Triclinic BeZnPb2Sb2As2 from first principles

This crystal was built from BeGePAs (Cc) by replacing 50% of the Be by Zn in an ordered pattern, then replacing Ge by Pb, then replacing P by Sb.

We optimised the atoms and lattice with plane-wave r2SCAN in our DFT code. For comparison we relaxed it with PBEsol (our DFT code), the machine-learned potential PET-MAD-S 1.6 and optPBE-vdW (VASP).

Computing times, on virtual CPUs of a shared AMD EPYC server
Method | k-points | One run
r2SCAN (our DFT code) | 8×8×7 | 4.1 min on 8 CPUs
PBEsol (our DFT code) | 8×8×7 | 4.8 min on 2 CPUs
optPBE-vdW (VASP) | 8×8×7 | not given
HSE06 (our DFT code) | 7×7×6 | 4.1 min on 8 CPUs
PET-MAD-S 1.6 | n/a | under 1 s on 1 CPU
One run is the wall time to compute the 8-atom cell from scratch, at fixed geometry with those k-points, plus any analysis of its bands, orbitals and charges, which differs between methods.

optPBE-vdW is a nonlocal van der Waals functional whose exchange was fitted to molecular dimers. The density of states is a broadened average over interpolated bands, and can be 20% or more from the value at the Fermi level itself.

The crystal is triclinic (P1). Its primitive cell in extended XYZ format, in Å:
8
Lattice="4.2752 -4.2764 0.0238 4.2817 4.2832 -0.0034 -4.2578 -0.0232 6.0859" pbc="T T T"
Zn 0.169 -3.369 6.103
Be 2.34 3.345 3.04
Sb 4.632 -1.244 1.607
Sb 2.374 1.353 4.526
Pb 2.102 -1.156 3.06
Pb 4.215 1.135 0.011
As -2.231 0.779 4.488
As 4.07 3.371 1.577

At 0 K, r2SCAN finds no imaginary vibration at the zone centre.

Property | r2SCAN | PBEsol | PET-MAD-S 1.6 | optPBE-vdW
Formation energy (eV/atom) | −0.044 | 0.076 | −0.045 | 0.029
Volume per atom (Å³) | 27.91 | 27.37 | 27.83 | 29.22
Bulk modulus (GPa) | n/a | 51 | 50 | n/a
Density of states within 0.4 eV of E_F (states/eV per atom) | 0.12 | 0.18 | n/a | 0.21
Shear modulus (GPa) | n/a | 24 | 25 | n/a
Debye temperature from elasticity (K) | n/a | 211 | 213 | n/a

It has no band gap in r2SCAN, and the states at the Fermi level are mainly Sb p and As p.